Computed properties of Nb2TiWS8 (Cm)

This crystal was derived from Nb2TiVO8 (Cm; itself made from VO2 by substitution) by replacing O by S, then replacing V by W.

Method
PBEsol: plane-wave DFT (our DFT code), gave the structure
MACE-MPA-0: machine-learned potential, relaxed for itself

Computing times, on virtual CPUs of a shared Intel Xeon (Granite Rapids) server
Method | k-points | One run
PBEsol (our DFT code) | 7×7×4 | 2 min on 2 CPUs
r2SCAN (VASP) | 7×7×4 | not given
HSE06 (our DFT code) | 4×4×3 | 8.7 min on 2 CPUs
MACE-MPA-0 | n/a | under 1 s on 1 CPU
One run is the wall time to compute the 12-atom cell from scratch, at fixed geometry with those k-points, plus any analysis of its bands, orbitals and charges, which differs between methods.

The density of states is a broadened average over interpolated bands, and can be 20% or more from the value at the Fermi level itself. The formation energy's elemental references include the S8 molecule.

Structure
The crystal is monoclinic (Cm). Its primitive cell in extended XYZ format, in Å:
12
Lattice="-2.3969 -7.2209 -0.0959 2.3969 -7.2209 -0.0959 0 2.5622 7.2776" pbc="T T T"
S 0 -7.1 7.041
S 0 -4.763 -0.02
S 0 -9.489 4.61
S 0 -2.317 2.445
S 0 -7.268 2.331
S 0 -4.624 4.823
S 0 -12.131 2.314
S 0 0.184 4.795
Ti 0 -2.225 5.091
W 0 -6.954 4.684
Nb 0 -9.703 1.98
Nb 0 -4.889 2.419

Properties
Method | Formation energy (eV/atom) | Volume per atom (Å³) | Density of states within 0.4 eV of E_F (states/eV per atom)
PBEsol | −0.848 | 20.90 | 0.37
MACE-MPA-0 | −0.739 | 22.33 | n/a

It has no band gap in PBEsol, and the states at the Fermi level are mainly Nb d, S p and W d.

Stability
At 0 K, MACE-MPA-0 finds it unstable, with imaginary vibration at the zone centre (down to 60i cm⁻¹).